Relaxed structures: Ag3PSe4

In Ag3PSe4, one Ag atom in 12 (site 2 of 2) was replaced by Ni, In or Bi. All runs used one cell of 32 atoms, in which the atoms and the lattice relaxed.

Ni substituting for Ag (site 2 of 2) in Ag3PSe4 (Pmn21), 1 in 12, spin-polarized, relaxed in r2SCAN:
32
Lattice="0.1323 7.2439 6.6405 -0.052 -7.2269 6.6212 8.006 0.1112 6.6787" pbc="T T T"
Ag 1.505 -1.953 3.737
Se 0.016 -5.912 5.822
Se 4.119 0.546 5.849
Se 0.079 1.436 5.813
Se 2.286 -2.577 6.161
Ag 0.253 5.941 6.151
Ag 0.121 -1.099 6.499
P 4.017 -1.401 6.936
Ag 2.451 2.138 7.031
Ag 2.331 -5.136 7.099
Ag 5.71 2.123 7.184
Se 7.905 -0.288 9.138
Se 4.037 5.908 9.075
Se 3.893 -1.359 9.217
Se 0.221 -0.703 9.299
Se 1.608 -4.368 9.522
Se 1.762 2.674 9.507
Ag 3.69 -5.978 9.626
Ag 3.955 1.238 9.619
Se 6.069 -4.7 9.718
Se 6.094 2.757 9.707
P 0.088 1.38 10.246
Ni 1.902 -2.032 10.316
P 7.943 1.642 10.276
Ag 6.339 -2.005 10.359
Ag 6.328 5.367 10.52
Se 4.151 0.612 12.457
Se 2.446 -2.59 12.553
Se 5.978 -2.502 12.925
Se 6 4.704 13.07
P 4.144 -1.36 13.473
Ag 5.76 2.077 13.848

Ni substituting for Ag (site 2 of 2) in Ag3PSe4 (Pmn21), 1 in 12, spin-polarized, relaxed in PBEsol:
32
Lattice="0.1452 7.1834 6.4579 -0.0408 -7.2011 6.4765 7.8525 0.0961 6.5291" pbc="T T T"
Ag 1.421 -1.951 3.554
Se 4.121 0.52 5.636
Se 0.038 -5.889 5.775
Se 0.106 1.378 5.755
Se 2.28 -2.616 5.941
Ag 0.305 5.911 5.887
Ag 0.167 -1.158 6.221
P 3.969 -1.408 6.787
Ag 2.484 2.098 6.804
Ag 2.356 -5.094 6.887
Ag 5.584 2.082 7.067
Se 7.666 -0.305 8.855
Se 0.242 -0.741 9.003
Se 3.977 5.898 8.96
Se 3.777 -1.405 9.094
Se 1.74 2.667 9.239
Se 1.584 -4.329 9.283
Ag 3.838 1.172 9.326
Ag 3.613 -5.921 9.377
Se 5.888 -4.626 9.566
Se 5.898 2.726 9.562
Ni 1.781 -2.062 10.087
P 7.779 1.608 10.059
Ag 6.236 -1.983 10.182
Ag 6.273 5.295 10.272
Se 4.15 0.564 12.104
Se 2.425 -2.647 12.244
Se 5.92 -2.569 12.691
Se 5.991 4.634 12.806
P 4.091 -1.382 13.194
Ag 5.632 2.067 13.538
P 7.928 1.452 16.53

In substituting for Ag (site 2 of 2) in Ag3PSe4 (Pmn21), 1 in 12, relaxed in r2SCAN:
32
Lattice="0.3061 7.2935 6.8734 0.1701 -7.1252 6.6887 8.3886 0.1594 7.0621" pbc="T T T"
P 0.177 1.305 3.588
Ag 1.841 -2.192 3.861
Se 0.355 1.213 5.812
Se 2.778 -2.626 6.311
Ag 0.51 -1.377 6.435
Se 4.138 0.841 6.409
Ag 0.578 6.455 6.975
Ag 2.143 2.718 7.084
P 4.328 -1.247 7.172
Ag 5.93 2.167 7.699
Se 2.179 -4.861 9.423
Se 4.034 -1.377 9.4
Se 4.44 6.028 9.569
Se 2.272 2.617 9.723
Se 6.62 -4.362 9.836
Se 8.361 -0.592 9.827
Se 6.752 2.687 10.105
Ag 4.559 -5.952 10.422
Ag 4.589 1.021 10.381
In 1.349 -2.412 10.792
Ag 6.215 -1.825 10.813
Ag 6.672 5.463 10.824
Se 8.311 -5.465 12.711
Se 2.963 -1.988 13.01
Se 4.897 0.995 13.133
Se 6.524 -2.336 13.39
Se 6.643 5.218 13.43
Ag 2.502 1.812 13.712
P 4.82 -1.051 14.043
Ag 6.751 2.646 14.105
Se 8.638 -0.139 16.21
P 8.743 1.779 17.342

In substituting for Ag (site 2 of 2) in Ag3PSe4 (Pmn21), 1 in 12, relaxed in PBEsol:
32
Lattice="0.3381 7.171 6.7875 0.1723 -6.9671 6.565 8.3077 0.194 6.977" pbc="T T T"
P 0.199 1.273 3.558
Ag 1.858 -2.192 3.814
Se 0.378 1.154 5.796
Se 2.788 -2.612 6.208
Ag 0.543 -1.41 6.329
Se 4.083 0.922 6.331
Ag 0.581 6.388 6.898
Ag 2.071 2.74 6.967
P 4.32 -1.183 7.061
Ag 5.871 2.157 7.635
Se 2.202 -4.705 9.27
Se 3.989 -1.362 9.294
Se 4.412 5.988 9.495
Se 2.32 2.578 9.551
Se 6.528 -4.219 9.674
Se 8.318 -0.598 9.704
Se 6.67 2.684 9.999
Ag 4.559 1.003 10.221
Ag 4.497 -5.756 10.287
Ag 6.154 -1.717 10.646
Ag 6.629 5.38 10.614
In 1.291 -2.366 10.666
Se 8.22 -5.233 12.568
Se 2.936 -1.868 12.784
Se 4.88 1.111 12.907
Se 6.5 -2.268 13.173
Se 6.693 5.184 13.197
Ag 2.499 1.806 13.529
P 4.815 -0.94 13.832
Ag 6.744 2.673 13.901
Se 8.609 -0.131 15.924
P 8.692 1.792 17.099

Bi substituting for Ag (site 2 of 2) in Ag3PSe4 (Pmn21), 1 in 12, relaxed in r2SCAN:
32
Lattice="0.0673 7.123 7.0392 -0.0554 -7.1219 7.0426 8.0219 0.0701 7.0478" pbc="T T T"
Se 4.124 0.947 5.887
Se 2.287 -2.103 6.343
Se 2.336 4.736 7.045
Ag 2.491 -4.543 7.121
P 4.141 -0.961 7.121
Ag 0.24 -0.658 7.188
Ag 2.11 1.856 7.29
Se 1.53 -4.869 9.698
Se 4.115 6.211 9.681
Se 5.994 2.075 9.82
Se 2.095 2.192 9.913
Se 3.565 -1.99 10.016
Se 6.524 -4.238 10.104
Se 7.897 -0.92 10.066
Ag 4.18 -5.426 10.283
P 7.887 1.205 10.679
P 0.166 1.373 10.723
Ag 4 0.487 10.763
Ag 5.633 4.432 10.841
Ag 2.218 4.722 10.766
Bi 1.374 -2.543 11.341
Ag 5.746 -1.848 11.423
Se 0.373 1.331 12.949
Se 7.863 1.663 12.863
Se 5.937 4.843 13.388
Se 4.242 0.718 13.464
Se 6.041 -2.322 13.957
Ag 6.067 -5.088 14.204
Ag 7.926 6.287 14.395
P 4.174 -1.25 14.534
Ag 5.598 2.554 14.737
Se 7.752 -0.54 16.871

Bi substituting for Ag (site 2 of 2) in Ag3PSe4 (Pmn21), 1 in 12, relaxed in PBEsol:
32
Lattice="0.033 6.9942 6.9151 -0.0114 -7.0357 6.9614 7.9098 0.0046 6.9505" pbc="T T T"
Se 4.1 0.88 5.908
Se 2.278 -2.189 6.221
Se 2.286 4.495 6.95
Ag 0.282 -0.725 6.957
P 4.13 -1.08 7.059
Ag 2.337 -4.561 7.163
Ag 1.991 1.704 7.15
Se 4.034 5.954 9.562
Se 1.724 -4.797 9.711
Se 3.428 -1.766 9.737
Se 5.983 2.091 9.657
Se 2.026 2.164 9.732
Se 7.75 -1.001 9.885
Se 6.369 -4.179 10.074
Ag 4.22 -5.572 10.254
P 7.824 1.127 10.538
Ag 3.972 0.628 10.628
P 0.111 1.307 10.555
Ag 5.914 4.489 10.61
Ag 2.034 4.646 10.555
Bi 1.307 -2.456 11.23
Ag 5.518 -1.774 11.165
Se 7.669 1.556 12.736
Se 0.372 1.133 12.791
Se 5.876 4.594 13.181
Se 4.137 0.696 13.283
Se 6.014 -2.344 13.624
Ag 6.095 -5.014 14.018
Ag 7.885 5.932 14.147
P 4.14 -1.315 14.307
Ag 5.418 2.439 14.644
Se 7.613 -0.633 16.481
